Relaxed structures: In2GaP2As

In In2GaP2As, every P atom was replaced by N or Sb. Each began in the structure of In2GaP2As, and the atoms and the lattice relaxed within its symmetry.

In2GaP2As (Imm2), relaxed in PBEsol:
{"group": "Imm2", "cell": {"a": 4.089, "b": 4.106, "c": 17.46}, "sites": [["As", "2a", 0, 0, 0.9255], ["Ga", "2b", 0, 0.5, 0.0036], ["In", "2b", 0, 0.5, 0.3334], ["In", "2b", 0, 0.5, 0.6625], ["P", "2a", 0, 0, 0.2482], ["P", "2a", 0, 0, 0.5767]]}

In2GaN2As (Imm2), relaxed in PBEsol:
{"group": "Imm2", "cell": {"a": 3.515, "b": 3.744, "c": 15.971}, "sites": [["As", "2a", 0, 0, 0.93], ["Ga", "2b", 0, 0.5, 0.0236], ["In", "2b", 0, 0.5, 0.3105], ["In", "2b", 0, 0.5, 0.6598], ["N", "2a", 0, 0, 0.2393], ["N", "2a", 0, 0, 0.5869]]}

In2GaSb2As (Imm2), relaxed in PBEsol:
{"group": "Imm2", "cell": {"a": 4.403, "b": 4.424, "c": 18.719}, "sites": [["As", "2b", 0, 0.5, 0.5759], ["Ga", "2a", 0, 0, 0.007], ["In", "2a", 0, 0, 0.3368], ["In", "2a", 0, 0, 0.6553], ["Sb", "2b", 0, 0.5, 0.2466], ["Sb", "2b", 0, 0.5, 0.9283]]}

In2GaSb2As (Imm2), relaxed in r2SCAN:
{"group": "Imm2", "cell": {"a": 4.419, "b": 4.44, "c": 18.842}, "sites": [["As", "2a", 0, 0, 0.576], ["Ga", "2b", 0, 0.5, 0.0069], ["In", "2b", 0, 0.5, 0.3368], ["In", "2b", 0, 0.5, 0.6554], ["Sb", "2a", 0, 0, 0.2466], ["Sb", "2a", 0, 0, 0.9283]]}
